Computed properties of Ca2RhAl3 (P63/mmc)

The starting structure is a calculated one from the Open Quantum Materials Database.

How was it computed?
We optimised the atoms and lattice with plane-wave r2SCAN in our DFT code, keeping the symmetry. We then ran the hybrid HSE06 (our DFT code) on the result. For comparison we relaxed it with PBEsol (our DFT code) and the machine-learned potential PET-OMat-S.

Computing times, on virtual CPUs of a shared AMD EPYC server
Method | k-points | One run
r2SCAN (our DFT code) | 7×7×4 | 45 s on 1 CPU
r2SCAN (VASP) | 7×7×4 | not given
PBEsol (our DFT code) | 7×7×4 | 28 s on 1 CPU
HSE06 (our DFT code) | 7×7×4 | 47 s on 6 CPUs
HSE12s (our DFT code) | 7×7×4 | 51 s on 6 CPUs
PET-OMat-S | n/a | under 1 s on 1 CPU
One run is the wall time to compute the 12-atom cell from scratch, at fixed geometry with those k-points, plus any analysis of its bands, orbitals and charges, which differs between methods.

HSE06 tends to make a metal's bands too wide and its moments too large, so a GGA is often nearer to measurement. The density of states is a broadened average over interpolated bands, and can be 20% or more from the value at the Fermi level itself.

Where are the atoms?
{"space_group": "P63/mmc (No. 194)", "abc_angstrom": [5.573, 5.573, 8.786], "angles": [90, 90, 120], "sites": [["Al", "6h", 0.3193, 0.1596, 0.25], ["Ca", "4f", 0.3333, 0.6667, 0.055], ["Rh", "2a", 0, 0, 0]]}

What does the calculation predict?
Formation energy (eV/atom): r2SCAN gives −0.612, PBEsol gives −0.567, PET-OMat-S gives −0.567
Volume per atom (Å³): r2SCAN gives 19.69, PBEsol gives 19.31, PET-OMat-S gives 19.99
Bulk modulus (GPa): PBEsol gives 77, PET-OMat-S gives 67
Density of states within 0.4 eV of E_F (states/eV per atom): r2SCAN gives 0.47, HSE06 gives 0.41, PBEsol gives 0.51
Shear modulus (GPa): PBEsol gives 50, PET-OMat-S gives 42
Debye temperature from elasticity (K): PBEsol gives 447, PET-OMat-S gives 414
Highest phonon at Γ (cm⁻¹): PBEsol gives 381, PET-OMat-S gives 356

It has no band gap in r2SCAN. It has none in HSE06 or HSE12s either.

What is known of its stability?
At 0 K, PBEsol finds no imaginary vibration at the zone centre.